Relaxed structures: Ni2Pd4Ge3

Biaxial strain was applied to Ni2Pd4Ge3 in the (001) plane. Positive strain is tensile. Indices refer to the conventional cell of the ordered crystal (Amm2). On the hexagonal axes of the simpler crystal in which Ni and Pd aren't told apart, (001) is of the type {11-20}. The atoms and the rest of the lattice relaxed, so that the only stress is the imposed one.

Ni2Pd4Ge3 (Amm2), relaxed in r2SCAN (VASP):
{"group": "Amm2", "cell": {"a": 3.165, "b": 11.859, "c": 6.752}, "sites": [["Ge", "2a", 0, 0, 0.9997], ["Ge", "4e", 0.5, 0.1681, 0.4974], ["Ni", "4d", 0, 0.1894, 0.1947], ["Pd", "2a", 0, 0, 0.6173], ["Pd", "2b", 0.5, 0, 0.2744], ["Pd", "4e", 0.5, 0.1448, 0.8623]]}

Ni2Pd4Ge3 (Amm2), relaxed in PBEsol (VASP):
{"group": "Amm2", "cell": {"a": 3.051, "b": 11.938, "c": 6.802}, "sites": [["Ge", "2a", 0, 0, 0.9992], ["Ge", "4e", 0.5, 0.1678, 0.4978], ["Ni", "4d", 0, 0.1877, 0.1919], ["Pd", "2a", 0, 0, 0.622], ["Pd", "2b", 0.5, 0, 0.2794], ["Pd", "4e", 0.5, 0.1474, 0.86]]}

Ni2Pd4Ge3 (Amm2), -2% biaxial strain in the (001) plane, relaxed in r2SCAN (VASP):
{"group": "Amm2", "cell": {"a": 3.107, "b": 11.619, "c": 6.949}, "sites": [["Ge", "2a", 0, 0, 0.9928], ["Ge", "4e", 0.5, 0.1691, 0.4982], ["Ni", "4d", 0, 0.1906, 0.8151], ["Pd", "2a", 0, 0, 0.3821], ["Pd", "2b", 0.5, 0, 0.7182], ["Pd", "4e", 0.5, 0.1441, 0.1401]]}

Ni2Pd4Ge3 (Amm2), -2% biaxial strain in the (001) plane, relaxed in PBEsol (VASP):
{"group": "Amm2", "cell": {"a": 2.99, "b": 11.699, "c": 7.001}, "sites": [["Ge", "2a", 0, 0, 0.9938], ["Ge", "4e", 0.5, 0.169, 0.4985], ["Ni", "4d", 0, 0.1882, 0.8162], ["Pd", "2a", 0, 0, 0.3777], ["Pd", "2b", 0.5, 0, 0.7135], ["Pd", "4e", 0.5, 0.1468, 0.1428]]}

Ni2Pd4Ge3 (Amm2), -1% biaxial strain in the (001) plane, relaxed in r2SCAN (VASP):
{"group": "Amm2", "cell": {"a": 3.139, "b": 11.737, "c": 6.841}, "sites": [["Ge", "2a", 0, 0, 0.997], ["Ge", "4e", 0.5, 0.1685, 0.5005], ["Ni", "4d", 0, 0.1899, 0.8099], ["Pd", "2a", 0, 0, 0.3822], ["Pd", "2b", 0.5, 0, 0.7222], ["Pd", "4e", 0.5, 0.1445, 0.1389]]}

Ni2Pd4Ge3 (Amm2), -1% biaxial strain in the (001) plane, relaxed in PBEsol (VASP):
{"group": "Amm2", "cell": {"a": 3.02, "b": 11.819, "c": 6.897}, "sites": [["Ge", "2a", 0, 0, 0.9976], ["Ge", "4e", 0.5, 0.1684, 0.5004], ["Ni", "4d", 0, 0.1879, 0.8121], ["Pd", "2a", 0, 0, 0.3775], ["Pd", "2b", 0.5, 0, 0.7171], ["Pd", "4e", 0.5, 0.1472, 0.1414]]}

Ni2Pd4Ge3 (Amm2), +1% biaxial strain in the (001) plane, relaxed in r2SCAN (VASP):
{"group": "Amm2", "cell": {"a": 3.202, "b": 11.974, "c": 6.661}, "sites": [["Ge", "2a", 0, 0, 0.9968], ["Ge", "4e", 0.5, 0.1678, 0.4953], ["Ni", "4d", 0, 0.189, 0.1995], ["Pd", "2a", 0, 0, 0.6159], ["Pd", "2b", 0.5, 0, 0.2707], ["Pd", "4e", 0.5, 0.1447, 0.8635]]}

Ni2Pd4Ge3 (Amm2), +1% biaxial strain in the (001) plane, relaxed in PBEsol (VASP):
{"group": "Amm2", "cell": {"a": 3.081, "b": 12.058, "c": 6.719}, "sites": [["Ge", "2a", 0, 0, 0.9964], ["Ge", "4e", 0.5, 0.1674, 0.4962], ["Ni", "4d", 0, 0.1876, 0.1954], ["Pd", "2a", 0, 0, 0.6212], ["Pd", "2b", 0.5, 0, 0.2763], ["Pd", "4e", 0.5, 0.1475, 0.8614]]}

Ni2Pd4Ge3 (Amm2), +2% biaxial strain in the (001) plane, relaxed in r2SCAN (VASP):
{"group": "Amm2", "cell": {"a": 3.234, "b": 12.093, "c": 6.59}, "sites": [["Ge", "2a", 0, 0, 0.9945], ["Ge", "4e", 0.5, 0.1677, 0.4935], ["Ni", "4d", 0, 0.1884, 0.2035], ["Pd", "2a", 0, 0, 0.6147], ["Pd", "2b", 0.5, 0, 0.268], ["Pd", "4e", 0.5, 0.1448, 0.8644]]}

Ni2Pd4Ge3 (Amm2), +2% biaxial strain in the (001) plane, relaxed in PBEsol (VASP):
{"group": "Amm2", "cell": {"a": 3.112, "b": 12.177, "c": 6.647}, "sites": [["Ge", "2a", 0, 0, 0.9941], ["Ge", "4e", 0.5, 0.1671, 0.4948], ["Ni", "4d", 0, 0.1877, 0.1986], ["Pd", "2a", 0, 0, 0.62], ["Pd", "2b", 0.5, 0, 0.2734], ["Pd", "4e", 0.5, 0.1474, 0.8628]]}

Ni2Pd4Ge3 (Amm2), +2% biaxial strain in the (001) plane, other dimensions held, relaxed in r2SCAN (VASP):
{"group": "Amm2", "cell": {"a": 3.234, "b": 12.093, "c": 6.745}, "sites": [["Ge", "2a", 0, 0, 0.9962], ["Ge", "4e", 0.5, 0.1675, 0.4946], ["Ni", "4d", 0, 0.1873, 0.202], ["Pd", "2a", 0, 0, 0.616], ["Pd", "2b", 0.5, 0, 0.2698], ["Pd", "4e", 0.5, 0.1453, 0.8623]]}

Ni2Pd4Ge3 (Amm2), +2% biaxial strain in the (001) plane, other dimensions held, relaxed in PBEsol (VASP):
{"group": "Amm2", "cell": {"a": 3.112, "b": 12.177, "c": 6.802}, "sites": [["Ge", "2a", 0, 0, 0.9963], ["Ge", "4e", 0.5, 0.1672, 0.496], ["Ni", "4d", 0, 0.1868, 0.1963], ["Pd", "2a", 0, 0, 0.6217], ["Pd", "2b", 0.5, 0, 0.2761], ["Pd", "4e", 0.5, 0.1479, 0.8607]]}
